Hg3Bi2I2 (P-1)

Hg3Bi2I2 was built from Hg3Sb2I2 (P-1) by replacing Sb by Bi.

r2SCAN+D3(BJ): meta-GGA DFT (our DFT code), gave the structure
HSE06+D3(BJ): hybrid DFT (our DFT code), relaxed for itself
rVV10: plane-wave DFT (our DFT code), relaxed for itself

Computing times, on virtual CPUs of a shared AMD EPYC server
Method | k-points | One run
r2SCAN+D3(BJ) (our DFT code) | 10×6×5 | 2 min on 2 CPUs
rVV10 (our DFT code) | 10×6×5 | 71 s on 2 CPUs
r2SCAN+D4 (VASP) | 10×6×5 | not given
HSE06+D3(BJ) (our DFT code) | 10×6×5 | 89 s on 12 CPUs
One run is the wall time to compute the 7-atom cell from scratch, at fixed geometry with those k-points, plus any analysis of its bands, orbitals and charges, which differs between methods.

To within 0.02 Å, the relaxed crystal has the higher symmetry C2/m. In a test of crystals so near a higher symmetry, about one in twenty had stopped over 1 meV per atom short of its minimum. The formation energy's elemental references include the I2 molecule. HSE06+D3(BJ) (our DFT code): In tests on layered crystals, this functional made a layer's own lattice about 1% too small, and put the layers about 3% too close. HSE06+D3(BJ) tends to make a metal's bands too wide and its moments too large, so a GGA is often nearer to measurement. The density of states is a broadened average over interpolated bands, and can be 20% or more from the value at the Fermi level itself.

The crystal is triclinic (P-1). Its primitive cell in POSCAR format:
Hg3Bi2I2
1.0
4.4489 -0.1515 0.3631
-1.9439 6.788 -0.7204
-0.7827 -1.499 8.9648
Bi I Hg
2 2 3
Direct
0.3298 0.6607 0.0357
0.6702 0.3393 0.9643
0.3776 0.7562 0.6514
0.6224 0.2438 0.3486
0 0 0
0.3222 0.6454 0.3372
0.6778 0.3546 0.6628

Property | r2SCAN+D3(BJ) | HSE06+D3(BJ) | rVV10
Formation energy (eV/atom) | −0.244 | −0.249 | −0.242
Volume per atom (Å³) | 38.03 | 36.12 | 39.37
Bulk modulus (GPa) | n/a | n/a | 20
Density of states at E_F (states/eV per atom) | 0.05 | 0.06 | 0.07
Shear modulus (GPa) | n/a | n/a | 6
Highest phonon at Γ (cm⁻¹) | 157 | n/a | 143

It has no band gap in r2SCAN+D3(BJ), and the states at the Fermi level are mainly Bi p and Hg s. It has none in HSE06+D3(BJ) either. Local-orbital LDA in the program SIESTA disagrees on the volume per atom, giving 32.77 Å³.

At 0 K, r2SCAN+D3(BJ) finds no imaginary vibration at the zone centre.